Relaxed structures: In3GaTe2Se2

In In3GaTe2Se2, one Se atom in 12 (site 4 of 4) was replaced by Cl or Bi. All runs used one cell of 48 atoms, in which the atoms and the lattice relaxed.

In3GaTe2Se2 (P3m1), relaxed in r2SCAN+D3(BJ):
{"group": "P3m1", "cell": {"a": 4.11, "c": 34.151}, "sites": [["Ga", "1a", 0, 0, 0.215], ["Ga", "1a", 0, 0, 0.7021], ["In", "1a", 0, 0, 0.2918], ["In", "1a", 0, 0, 0.7785], ["In", "1b", "1/3", "2/3", 0.0467], ["In", "1b", "1/3", "2/3", 0.4524], ["In", "1b", "1/3", "2/3", 0.5338], ["In", "1b", "1/3", "2/3", 0.9657], ["Se", "1b", "1/3", "2/3", 0.1858], ["Se", "1b", "1/3", "2/3", 0.327], ["Se", "1b", "1/3", "2/3", 0.6728], ["Se", "1c", "2/3", "1/3", 0.4169], ["Te", "1b", "1/3", "2/3", 0.8218], ["Te", "1c", "2/3", "1/3", 0.0902], ["Te", "1c", "2/3", "1/3", 0.5773], ["Te", "1c", "2/3", "1/3", 0.9221]]}

Cl substituting for Se (site 4 of 4) in In3GaTe2Se2 (P3m1), 1 in 12, relaxed in r2SCAN+D3(BJ):
{"group": "P31m", "cell": {"a": 7.154, "c": 34.044}, "sites": [["Cl", "1a", 0, 0, 0.3178], ["Ga", "3c", 0, 0.3333, 0.7852], ["Ga", "3c", 0, 0.3668, 0.298], ["In", "1a", 0, 0, 0.0341], ["In", "1a", 0, 0, 0.4671], ["In", "1a", 0, 0, 0.5487], ["In", "1a", 0, 0, 0.9528], ["In", "2b", "1/3", "2/3", 0.0344], ["In", "2b", "1/3", "2/3", 0.4661], ["In", "2b", "1/3", "2/3", 0.5479], ["In", "2b", "1/3", "2/3", 0.9531], ["In", "3c", 0, 0.3333, 0.7081], ["In", "3c", 0, 0.3405, 0.2212], ["Se", "1a", 0, 0, 0.673], ["Se", "1a", 0, 0, 0.814], ["Se", "2b", "1/3", "2/3", 0.3306], ["Se", "2b", "1/3", "2/3", 0.673], ["Se", "2b", "1/3", "2/3", 0.814], ["Se", "3c", 0, 0.6656, 0.5832], ["Te", "1a", 0, 0, 0.1809], ["Te", "2b", "1/3", "2/3", 0.1769], ["Te", "3c", 0, 0.6662, 0.9099], ["Te", "3c", 0, 0.6674, 0.078], ["Te", "3c", 0, 0.6688, 0.4228]]}

Cl substituting for Se (site 4 of 4) in In3GaTe2Se2 (P3m1), 1 in 12, relaxed in rVV10:
{"group": "P31m", "cell": {"a": 7.319, "c": 33.745}, "sites": [["Cl", "1a", 0, 0, 0.3192], ["Ga", "3c", 0, 0.3332, 0.7864], ["Ga", "3c", 0, 0.3638, 0.2991], ["In", "1a", 0, 0, 0.0352], ["In", "1a", 0, 0, 0.4664], ["In", "1a", 0, 0, 0.5502], ["In", "1a", 0, 0, 0.9516], ["In", "2b", "1/3", "2/3", 0.0356], ["In", "2b", "1/3", "2/3", 0.4649], ["In", "2b", "1/3", "2/3", 0.549], ["In", "2b", "1/3", "2/3", 0.952], ["In", "3c", 0, 0.3333, 0.7069], ["In", "3c", 0, 0.338, 0.2197], ["Se", "1a", 0, 0, 0.671], ["Se", "1a", 0, 0, 0.8163], ["Se", "2b", "1/3", "2/3", 0.3329], ["Se", "2b", "1/3", "2/3", 0.6711], ["Se", "2b", "1/3", "2/3", 0.8162], ["Se", "3c", 0, 0.665, 0.5855], ["Te", "1a", 0, 0, 0.1776], ["Te", "2b", "1/3", "2/3", 0.1747], ["Te", "3c", 0, 0.6661, 0.9078], ["Te", "3c", 0, 0.6675, 0.0803], ["Te", "3c", 0, 0.6697, 0.4208]]}

Bi substituting for Se (site 4 of 4) in In3GaTe2Se2 (P3m1), 1 in 12, spin-polarized, relaxed in r2SCAN+D3(BJ):
{"group": "P31m", "cell": {"a": 7.166, "c": 33.875}, "sites": [["Bi", "1a", 0, 0, 0.3345], ["Ga", "3c", 0, 0.3333, 0.7852], ["Ga", "3c", 0, 0.3439, 0.2986], ["In", "1a", 0, 0, 0.035], ["In", "1a", 0, 0, 0.4655], ["In", "1a", 0, 0, 0.5475], ["In", "1a", 0, 0, 0.9533], ["In", "2b", "1/3", "2/3", 0.0352], ["In", "2b", "1/3", "2/3", 0.4653], ["In", "2b", "1/3", "2/3", 0.5475], ["In", "2b", "1/3", "2/3", 0.9534], ["In", "3c", 0, 0.3333, 0.7078], ["In", "3c", 0, 0.3399, 0.2209], ["Se", "1a", 0, 0, 0.6727], ["Se", "1a", 0, 0, 0.8143], ["Se", "2b", "1/3", "2/3", 0.3253], ["Se", "2b", "1/3", "2/3", 0.6727], ["Se", "2b", "1/3", "2/3", 0.8142], ["Se", "3c", 0, 0.6667, 0.5827], ["Te", "1a", 0, 0, 0.1799], ["Te", "2b", "1/3", "2/3", 0.1765], ["Te", "3c", 0, 0.6665, 0.91], ["Te", "3c", 0, 0.6668, 0.4218], ["Te", "3c", 0, 0.667, 0.0786]]}

Bi substituting for Se (site 4 of 4) in In3GaTe2Se2 (P3m1), 1 in 12, spin-polarized, relaxed in rVV10:
{"group": "P31m", "cell": {"a": 7.338, "c": 33.637}, "sites": [["Bi", "1a", 0, 0, 0.3366], ["Ga", "3c", 0, 0.3333, 0.7866], ["Ga", "3c", 0, 0.3426, 0.2992], ["In", "1a", 0, 0, 0.0355], ["In", "1a", 0, 0, 0.4657], ["In", "1a", 0, 0, 0.5498], ["In", "1a", 0, 0, 0.9516], ["In", "2b", "1/3", "2/3", 0.0357], ["In", "2b", "1/3", "2/3", 0.465], ["In", "2b", "1/3", "2/3", 0.5495], ["In", "2b", "1/3", "2/3", 0.9518], ["In", "3c", 0, 0.3333, 0.7069], ["In", "3c", 0, 0.3401, 0.2191], ["Se", "1a", 0, 0, 0.671], ["Se", "1a", 0, 0, 0.8164], ["Se", "2b", "1/3", "2/3", 0.3264], ["Se", "2b", "1/3", "2/3", 0.671], ["Se", "2b", "1/3", "2/3", 0.8164], ["Se", "3c", 0, 0.6665, 0.5855], ["Te", "1a", 0, 0, 0.1773], ["Te", "2b", "1/3", "2/3", 0.1737], ["Te", "3c", 0, 0.6664, 0.9076], ["Te", "3c", 0, 0.6672, 0.0801], ["Te", "3c", 0, 0.6675, 0.4206]]}
